LaVMo2 (P2/m)

This crystal was modelled from ScVMo2 (P2/m; itself made from TiMo by substitution) by replacing Sc by Hf, then replacing Hf by La.

Our DFT code relaxed the cell in PBEsol, with our DFT code's soft PAW datasets, plane waves to 420 eV, Gaussian smearing of 0.1 eV. A copy was also relaxed with the machine-learned potential PET-OMat-S.

Computing times, on virtual CPUs of a shared Intel Xeon (Granite Rapids) server
Method | k-points | One run
PBEsol (our DFT code) | 13×8×7 | 2.6 min on 1 CPU
PET-OMat-S | n/a | under 1 s on 1 CPU
One run is the wall time to compute the 4-atom cell from scratch, at fixed geometry with those k-points, plus any analysis of its bands, orbitals and charges, which differs between methods.

The cell's proportions changed by 45% as it relaxed. A machine-learned potential finds that this structure, once disturbed, distorts and gains at least 64 meV per atom. The density of states is a broadened average over interpolated bands, and can be 20% or more from the value at the Fermi level itself. The Fermi velocity is from interpolated bands, which at times puts it 10 to 20% too low.

data_LaVMo2
_symmetry_space_group_name_H-M 'P2/m'
_symmetry_Int_Tables_number 10
_cell_length_a 2.99
_cell_length_b 3.832
_cell_length_c 6.736
_cell_angle_alpha 90
_cell_angle_beta 99.17
_cell_angle_gamma 90
loop_
_atom_site_label
_atom_site_fract_x
_atom_site_fract_y
_atom_site_fract_z
La1 0 0.5 0.5
V1 0.5 0.5 0
Mo1 0.2133 0 0.1731

Property | PBEsol | PET-OMat-S
Formation energy (eV/atom) | 0.459 | 0.446
Volume per atom (Å³) | 19.05 | 20.10
Bulk modulus (GPa) | 87 | 87
Density of states at E_F (states/eV per atom) | 1.09 | n/a
Shear modulus (GPa) | 26 | 30
Debye temperature from elasticity (K) | 222 | 239
Highest phonon at Γ (cm⁻¹) | 250 | 237
Mean Fermi velocity (10⁵ m/s) | 3.2 | n/a

It has no band gap in PBEsol, and the states at the Fermi level are mainly Mo d and V d. RPBE in the program GPAW has no result, as it didn't converge within the allowed steps. r2SCAN in our DFT code has no result, as it relaxes the crystal to another structure.

At 0 K, PBEsol finds no imaginary vibration at the zone centre, though PET-OMat-S finds it unstable, with imaginary vibration in a supercell of 64 atoms (down to 60i cm⁻¹). In PBEsol it is unstable against its elements.